Crystal record: Hg5S4Se (R3m)

Hg5S4Se was derived from Zn5S4Se (R3m; itself made from ZnS by substitution) by replacing Zn by Hg.

PBEsol: plane-wave DFT (VASP), gave the structure
MACE-MPA-0: machine-learned potential, relaxed for itself

Computing times, on virtual CPUs of a shared server
Method | k-points | One run
PBEsol (VASP) | 7×7×7 | 3.1 min on 2 CPUs
r2SCAN+D4 (VASP) | 7×7×7 | 16 min on 8 CPUs
MACE-MPA-0 | n/a | under 1 s on 1 CPU
One run is the wall time to compute the 10-atom cell from scratch, at fixed geometry with those k-points, plus any analysis of its bands, orbitals and charges, which differs between methods.

The formation energy's elemental references include the S8 molecule.

Method | Formation energy (eV/atom) | Volume per atom (Å³) | Bulk modulus (GPa)
PBEsol | −0.174 | 26.20 | n/a
MACE-MPA-0 | −0.148 | 27.89 | 46

It has no band gap in PBEsol. The force field Stillinger-Weber disagrees on the bulk modulus, giving 65 GPa.

At 0 K, MACE-MPA-0 finds no imaginary vibration in a supercell of 40 atoms.

data_Hg5S4Se
_symmetry_space_group_name_H-M 'R3m'
_symmetry_Int_Tables_number 160
_cell_length_a 4.198
_cell_length_b 4.198
_cell_length_c 51.502
_cell_angle_alpha 90
_cell_angle_beta 90
_cell_angle_gamma 120
loop_
_atom_site_label
_atom_site_fract_x
_atom_site_fract_y
_atom_site_fract_z
S1 0 0 0.3185
S2 0 0 0.5152
S3 0 0 0.7829
S4 0 0 0.0507
Hg1 0 0 0.2692
Hg2 0 0 0.8644
Hg3 0 0 0.4655
Hg4 0 0 0.7333
Hg5 0 0 0.0011
Se1 0 0 0.916